Relaxed structures: ZrTiO4

Films of ZrTiO4 with (100) faces were cut to different thicknesses. Each has the bulk's composition, and bare surfaces. The in-plane lattice was held at the bulk's, and all atoms relaxed.

The (100) surface of ZrTiO4 (I-4m2), 3.9 Å film, relaxed in LDA (VASP):
12
Lattice="3.8604 0 0 0 10.0738 0 0 0 14.9302" pbc="T T F"
O 1.93 3.251 5.892
O 0 5.743 6.321
Zr 1.93 5.128 6.601
O 0 9.105 6.679
O 1.93 7.057 7.428
Ti 0 7.494 7.448
O 0 2.02 7.502
Ti 1.93 2.457 7.482
Zr 0 0.091 8.329
O 1.93 4.068 8.251
O 1.93 0.706 8.609
O 0 8.288 9.038

The (100) surface of ZrTiO4 (I-4m2), 5.8 Å film, relaxed in LDA (VASP):
18
Lattice="3.8604 0 0 0 10.0738 0 0 0 16.8604" pbc="T T F"
O 0 5.539 6.018
O 1.93 7.248 6.307
Zr 1.93 5.083 6.549
O 0 9.296 6.47
Ti 0 7.559 6.59
O 1.93 3.143 6.855
O 1.93 0.341 8.43
O 0 1.906 8.43
Ti 1.93 2.265 8.43
O 1.93 5.448 8.43
O 0 7.657 8.43
Zr 0 9.903 8.43
O 1.93 3.143 10.006
Zr 1.93 5.083 10.312
Ti 0 7.559 10.27
O 0 9.296 10.39
O 1.93 7.248 10.553
O 0 5.539 10.842

The (100) surface of ZrTiO4 (I-4m2), 7.7 Å film, relaxed in LDA (VASP):
24
Lattice="3.8604 0 0 0 10.0738 0 0 0 18.7907" pbc="T T F"
O 0 5.57 6.092
O 1.93 3.047 6.452
Zr 1.93 5.035 6.532
O 0 9.242 6.465
O 1.93 7.135 6.734
Ti 0 7.53 6.866
Ti 1.93 2.547 8.178
Zr 0 0.014 8.303
O 1.93 0.587 8.264
O 0 2.171 8.282
O 1.93 4.611 8.437
O 0 7.918 8.606
O 1.93 2.881 10.184
O 0 9.648 10.353
Zr 1.93 5.051 10.488
O 0 5.624 10.527
O 1.93 7.208 10.508
Ti 0 7.584 10.613
Ti 1.93 2.493 11.925
O 0 2.098 12.057
O 1.93 4.205 12.326
O 0 8.083 12.339
Zr 0 10.072 12.259
O 1.93 0.533 12.699
